Monoclinic InGa3Al4 from first principles

InGa3Al4 was derived from GaAl (Pm; itself made from Al by substitution) by replacing 25% of the Ga by In in an ordered pattern.

PBEsol: plane-wave DFT, gave the structure
PET-OMat-S: machine-learned potential, relaxed for itself
r2SCAN: meta-GGA DFT, relaxed for itself

Computing times, on virtual CPUs of a shared Intel Xeon (Granite Rapids) server
Method | k-points | One run
PBEsol | 7×12×4 | 2 min on 1 CPU
r2SCAN | 7×12×4 | 2.2 min on 1 CPU
PET-OMat-S | n/a | under 1 s on 1 CPU
One run is the wall time to compute the 8-atom cell from scratch, at fixed geometry with those k-points, plus any analysis of its bands, orbitals and charges, which differs between methods.

The density of states is a broadened average over interpolated bands, and can be 20% or more from the value at the Fermi level itself.

Monoclinic, Pm (No. 6), with a = 5.049 Å, b = 2.956 Å, c = 9.907 Å, β = 103.3°
Al 1a (0.747, 0, 0.262), 1b (0.467, 1/2, 0.022), 1b (0.769, 1/2, 0.718), 1b (0.241, 1/2, 0.259)
In 1a (0.950, 0, 0.988)
Ga 1a (0.301, 0, 0.761), 1a (0.502, 0, 0.490), 1b (0.022, 1/2, 0.500)

Property | Method and value
Formation energy (eV/atom) | PBEsol gives 0.068, PET-OMat-S gives 0.085, r2SCAN gives 0.137
Volume per atom (Å³) | PBEsol gives 17.98, PET-OMat-S gives 18.97, r2SCAN gives 17.95
Density of states within 0.4 eV of E_F (states/eV per atom) | PBEsol gives 0.39, r2SCAN gives 0.36

It has no band gap in PBEsol.

At 0 K, PET-OMat-S finds almost no stiffness against one strain. In PBEsol it is unstable against its elements.